Relaxed structures: Sc2N

In Sc2N, every Sc atom was replaced by Al or In. Each began in the structure of Sc2N, and the atoms and the lattice relaxed within its symmetry.

Sc2N (R-3m), relaxed in r2SCAN+D3(BJ) (our DFT code):
{"group": "R-3m", "cell": {"a": 3.206, "c": 31.969}, "sites": [["N", "3a", 0, 0, 0], ["N", "3b", 0, 0, 0.5], ["Sc", "6c", 0, 0, 0.1284], ["Sc", "6c", 0, 0, 0.2952]]}

Sc2N (R-3m), relaxed in SCAN+rVV10 (VASP):
{"group": "R-3m", "cell": {"a": 3.215, "c": 32.038}, "sites": [["N", "3a", 0, 0, 0], ["N", "3b", 0, 0, 0.5], ["Sc", "6c", 0, 0, 0.1284], ["Sc", "6c", 0, 0, 0.2951]]}

Sc2N (R-3m), relaxed in HSE06+D3(BJ) (our DFT code):
{"group": "R-3m", "cell": {"a": 3.17, "c": 31.518}, "sites": [["N", "3a", 0, 0, 0], ["N", "3b", 0, 0, 0.5], ["Sc", "6c", 0, 0, 0.128], ["Sc", "6c", 0, 0, 0.2948]]}

Al2N (R-3m), relaxed in r2SCAN+D3(BJ) (our DFT code):
{"group": "R-3m", "cell": {"a": 2.872, "c": 27.021}, "sites": [["Al", "6c", 0, 0, 0.1231], ["Al", "6c", 0, 0, 0.2893], ["N", "3a", 0, 0, 0], ["N", "3b", 0, 0, 0.5]]}

Al2N (R-3m), relaxed in SCAN+rVV10 (VASP):
{"group": "R-3m", "cell": {"a": 2.882, "c": 27.057}, "sites": [["Al", "6c", 0, 0, 0.1231], ["Al", "6c", 0, 0, 0.2894], ["N", "3a", 0, 0, 0], ["N", "3b", 0, 0, 0.5]]}

Al2N (R-3m), relaxed in HSE06+D3(BJ) (our DFT code):
{"group": "R-3m", "cell": {"a": 2.854, "c": 26.822}, "sites": [["Al", "6c", 0, 0, 0.1231], ["Al", "6c", 0, 0, 0.2894], ["N", "3a", 0, 0, 0], ["N", "3b", 0, 0, 0.5]]}

Al2N (R-3m), relaxed in LDA (SIESTA):
{"group": "R-3m", "cell": {"a": 2.877, "c": 26.943}, "sites": [["Al", "6c", 0, 0, 0.1229], ["Al", "6c", 0, 0, 0.2892], ["N", "3a", 0, 0, 0], ["N", "3b", 0, 0, 0.5]]}

In2N (R-3m), relaxed in r2SCAN+D3(BJ) (our DFT code):
{"group": "R-3m", "cell": {"a": 3.385, "c": 30.867}, "sites": [["In", "6c", 0, 0, 0.1233], ["In", "6c", 0, 0, 0.2894], ["N", "3a", 0, 0, 0], ["N", "3b", 0, 0, 0.5]]}

In2N (R-3m), relaxed in rVV10 (our DFT code):
{"group": "R-3m", "cell": {"a": 3.486, "c": 31.738}, "sites": [["In", "6c", 0, 0, 0.1238], ["In", "6c", 0, 0, 0.2899], ["N", "3a", 0, 0, 0], ["N", "3b", 0, 0, 0.5]]}

In2N (R-3m), relaxed in SCAN+rVV10 (VASP):
{"group": "R-3m", "cell": {"a": 3.389, "c": 30.863}, "sites": [["In", "6c", 0, 0, 0.1233], ["In", "6c", 0, 0, 0.2894], ["N", "3a", 0, 0, 0], ["N", "3b", 0, 0, 0.5]]}

In2N (R-3m), relaxed in HSE06+D3(BJ) (our DFT code):
{"group": "R-3m", "cell": {"a": 3.339, "c": 30.558}, "sites": [["In", "6c", 0, 0, 0.123], ["In", "6c", 0, 0, 0.2891], ["N", "3a", 0, 0, 0], ["N", "3b", 0, 0, 0.5]]}

In2N (R-3m), relaxed in LDA (SIESTA):
{"group": "R-3m", "cell": {"a": 3.372, "c": 30.559}, "sites": [["In", "6c", 0, 0, 0.1229], ["In", "6c", 0, 0, 0.2889], ["N", "3a", 0, 0, 0], ["N", "3b", 0, 0, 0.5]]}

In2N (R-3m), held on the lattice of Sc2N, relaxed in r2SCAN+D3(BJ) (our DFT code):
{"group": "R-3m", "cell": {"a": 3.206, "c": 31.973}, "sites": [["In", "6c", 0, 0, 0.1231], ["In", "6c", 0, 0, 0.2894], ["N", "3a", 0, 0, 0], ["N", "3b", 0, 0, 0.5]]}

In2N (R-3m), held on the lattice of Sc2N, relaxed in rVV10 (our DFT code):
{"group": "R-3m", "cell": {"a": 3.236, "c": 32.143}, "sites": [["In", "6c", 0, 0, 0.1228], ["In", "6c", 0, 0, 0.2892], ["N", "3a", 0, 0, 0], ["N", "3b", 0, 0, 0.5]]}

In2N (R-3m), held on the lattice of Sc2N, relaxed in SCAN+rVV10 (VASP):
{"group": "R-3m", "cell": {"a": 3.215, "c": 32.031}, "sites": [["In", "6c", 0, 0, 0.123], ["In", "6c", 0, 0, 0.2894], ["N", "3a", 0, 0, 0], ["N", "3b", 0, 0, 0.5]]}

In2N (R-3m), held on the lattice of Sc2N, relaxed in HSE06+D3(BJ) (our DFT code):
{"group": "R-3m", "cell": {"a": 3.17, "c": 31.515}, "sites": [["In", "6c", 0, 0, 0.1228], ["In", "6c", 0, 0, 0.2891], ["N", "3a", 0, 0, 0], ["N", "3b", 0, 0, 0.5]]}

In2N (R-3m), held on the lattice of Sc2N, relaxed in LDA (SIESTA):
{"group": "R-3m", "cell": {"a": 3.163, "c": 31.727}, "sites": [["In", "6c", 0, 0, 0.1226], ["In", "6c", 0, 0, 0.289], ["N", "3a", 0, 0, 0], ["N", "3b", 0, 0, 0.5]]}
